Orthorhombic Y2NiAg from first principles

This crystal was modelled from Y2PtAg (Amm2) by replacing Pt by Ni.

Structure relaxed by r2SCAN in our DFT code. Also run on that structure: RPA@r2SCAN (VASP). Relaxed separately: the hybrid HSE06 (our DFT code) and PBEsol (our DFT code).

Computing times, on virtual CPUs of a shared AMD EPYC server
Method | k-points | One run
r2SCAN (our DFT code) | 8×11×11 | 93 s on 1 CPU
PBEsol (our DFT code) | 8×11×11 | 75 s on 1 CPU
r2SCAN (our DFT code, second run) | 8×11×11 | 48 s on 1 CPU
HSE06 (our DFT code) | 7×9×9 | 46 s on 6 CPUs
RPA@r2SCAN (VASP) | n/a | not given
PBEsol+DMFT (w2dynamics) | 10×8×10 | not given
One run is the wall time to compute the 4-atom cell from scratch, at fixed geometry with those k-points, plus any analysis of its bands, orbitals and charges, which differs between methods. The RPA's time for a cell covers about twenty starts of its program, on the primitive cell and several k-meshes, which count as one run. DMFT's k-points and times are for primitive cells, which can have fewer atoms, and one run covers its bands and all the iterations of its loop.

The properties listed below are for a state with no moment on Ni. The RPA's numerical error is about 5 meV per atom in a crystal with a clear gap and 15 in one without, or at times three times that, so it doesn't resolve smaller differences. Its formation energies count from magnetic elements whose own energies can be 0.1 to 0.2 eV per atom off. HSE06 tends to make a metal's bands too wide and its moments too large, so a GGA is often nearer to measurement. The density of states is a broadened average over interpolated bands, and can be 20% or more from the value at the Fermi level itself.

data_Y2NiAg
_symmetry_space_group_name_H-M 'Amm2'
_symmetry_Int_Tables_number 38
_cell_length_a 4.55
_cell_length_b 3.756
_cell_length_c 10.465
_cell_angle_alpha 90
_cell_angle_beta 90
_cell_angle_gamma 90
loop_
_atom_site_label
_atom_site_fract_x
_atom_site_fract_y
_atom_site_fract_z
Y1 0 0 0.9991
Y2 0.5 0 0.2782
Ag1 0.5 0 0.5633
Ni1 0 0 0.717

At 0 K, r2SCAN finds no imaginary vibration at the zone centre.

Property | Method and value
Formation energy (eV/atom) | r2SCAN gives −0.308, HSE06 gives −0.325, PBEsol gives −0.326, RPA@r2SCAN gives −0.362
Volume per atom (Å³) | r2SCAN gives 22.35, HSE06 gives 22.57, PBEsol gives 21.57
Bulk modulus (GPa) | PBEsol gives 78
Density of states at E_F (states/eV per atom) | r2SCAN gives 0.65, HSE06 gives 0.52, PBEsol gives 0.68
Shear modulus (GPa) | PBEsol gives 24
Debye temperature from elasticity (K) | PBEsol gives 231

It has no band gap in r2SCAN, and the states at the Fermi level are mainly Y d. It has none in HSE06 either. Dynamical mean-field theory (PBEsol+DMFT in w2dynamics; U = 8.5 eV and J = 0.93 eV on Ni d) describes the paramagnet at 600 K. Such results depend on U and J. The paramagnet is a Fermi liquid. It has a mass enhancement of 1.1 and no large unscreened d moment.